Relaxed structures: CdSe

The outermost plane of Se on both faces of a (110) film of CdSe was replaced by S or Te. The film has 12 atoms in its cell. They relaxed, at the in-plane lattice that an earlier step gave it.

A (110) film of CdSe, about 13 Å thick, relaxed in PBE (VASP):
12
Lattice="6.202 0 0 0 4.3855 0 0 0 23.9735" pbc="T T F"
Se 4.672 0 6.307
Cd 3.44 2.193 7.034
Cd 6.1 0 8.548
Se 1.452 2.193 8.759
Se 4.577 0 10.82
Cd 3.017 2.193 10.974
Cd 6.118 0 12.999
Se 1.476 2.193 13.153
Se 4.553 0 15.215
Cd 2.999 2.193 15.426
Cd 0.339 0 16.939
Se 1.571 2.193 17.667

A (110) film of CdSe, about 13 Å thick, with S for the outermost Se, relaxed in PBE (VASP):
12
Lattice="6.202 0 0 0 4.3855 0 0 0 24.361" pbc="T T F"
S 4.614 0 6.692
Cd 3.514 2.193 7.257
Cd 6.106 0 8.753
Se 1.456 2.193 8.922
Se 4.567 0 11.021
Cd 3 2.193 11.158
Cd 6.101 0 13.203
Se 1.466 2.193 13.34
Se 4.557 0 15.439
Cd 3.005 2.193 15.608
Cd 0.413 0 17.104
S 1.513 2.193 17.669

A (110) film of CdSe, about 13 Å thick, with Te for the outermost Se, relaxed in PBE (VASP):
12
Lattice="6.202 0 0 0 4.3855 0 0 0 24.361" pbc="T T F"
Te 4.732 0 6.24
Cd 3.324 2.193 7.179
Cd 6.098 0 8.713
Se 1.449 2.193 8.998
Se 4.602 0 11.002
Cd 3.052 2.193 11.186
Cd 6.153 0 13.175
Se 1.501 2.193 13.359
Se 4.55 0 15.363
Cd 2.997 2.193 15.648
Cd 0.223 0 17.182
Te 1.631 2.193 18.121
